Crystal record: TiSb2O6F2 (P-3)

This crystal was modelled from TiP2O6F2 (P-3) by replacing P by Sb.

HSE06+D3: hybrid DFT (VASP), gave the structure
r2SCAN+D3(BJ): meta-GGA DFT (our DFT code), relaxed for itself
SevenNet-l3i5+D3(BJ): machine-learned potential, relaxed for itself
r2SCAN: meta-GGA DFT (our DFT code), at the HSE06+D3 geometry

Computing times, on virtual CPUs of a shared AMD EPYC server
Method | k-points | One run
HSE06+D3 (VASP) | 3×3×2 | not given
r2SCAN+D3(BJ) (our DFT code) | 6×6×4 | 38 s on 1 CPU
r2SCAN (our DFT code) | 6×6×4 | 61 s on 1 CPU
MS1 (VASP) | 6×6×4 | not given
HISS (our DFT code) | 4×4×3 | 61 s on 1 CPU
HSE06+BSE (VASP) | 6×6×4 | not given
SevenNet-l3i5+D3(BJ) | n/a | under 1 s on 1 CPU
One run is the wall time to compute the 11-atom cell from scratch, at fixed geometry with those k-points, plus any analysis of its bands, orbitals and charges, which differs between methods. Semilocal runs correct the energies, forces and stresses of HSE06+D3 (VASP) for a coarse k-mesh, and a single run's time leaves them out. The time of a method with +BSE in its name includes its semilocal bands and screening, but not the run whose gap it borrows.

Spin-orbit coupling is left out of the properties listed below, though the crystal holds Sb. HSE06+D3 (VASP): In tests on layered crystals, this functional mostly had a layer's own lattice within 1%, but put the layers 2 to 3% too far apart. The HSE06+D3 k-mesh is coarse, which can put its gap about 0.1 eV off.

The crystal is trigonal, P-3 (No. 147), with a = 5.377 Å, c = 6.938 Å. Its sites are O 6g (0.0275, 0.3080, 0.161); F 2d (1/3, 2/3, 0.493); Sb 2d (1/3, 2/3, 0.223); Ti 1a (0, 0, 0). Ti has 6 O at 1.94 Å; Sb has 1 F at 1.87 and 3 O at 1.85 Å.

Property | Method and value
Band gap (eV) | HSE06+D3 gives 4.56, r2SCAN+D3(BJ) gives 3.34, r2SCAN gives 3.34
Formation energy (eV/atom) | r2SCAN+D3(BJ) gives −1.970, SevenNet-l3i5+D3(BJ) gives −1.834
Volume per atom (Å³) | HSE06+D3 gives 15.79, r2SCAN+D3(BJ) gives 15.29, SevenNet-l3i5+D3(BJ) gives 15.46
Bulk modulus (GPa) | SevenNet-l3i5+D3(BJ) gives 28
Mean electronic permittivity | r2SCAN gives 3.42
Shear modulus (GPa) | SevenNet-l3i5+D3(BJ) gives 15
Highest TO phonon at Γ (cm⁻¹) | HSE06+D3 gives 900, r2SCAN+D3(BJ) gives 862, SevenNet-l3i5+D3(BJ) gives 817

Excitons were added by the Bethe-Salpeter equation (HSE06+BSE, in VASP), on r2SCAN bands moved rigidly to the gap of HSE06+D3. In tests, such excitons' binding energies lay 10 to 90% above those of published calculations. The ions are held still. In a polar crystal their screening weakens the real binding, at times severalfold if it is well under 1 eV. The equation's k-mesh and limited bands can put its refractive index 5% off, or 10% near the absorption edge. HSE06's gap is often 1 to 3 eV too narrow in a wide-gap crystal, and about 1 eV in a thin film, which puts the excitons too low by as much, and an index up to 15% too high. In HSE06+BSE, the lowest direct exciton's binding energy is 1.36 eV, the lowest bright exciton's energy is 3.40 eV and the mean refractive index at 589 nm is 2.04. The binding energy counts from the smallest direct gap, and that exciton is dark or weak.

At 0 K, HSE06+D3 finds no imaginary vibration at the zone centre.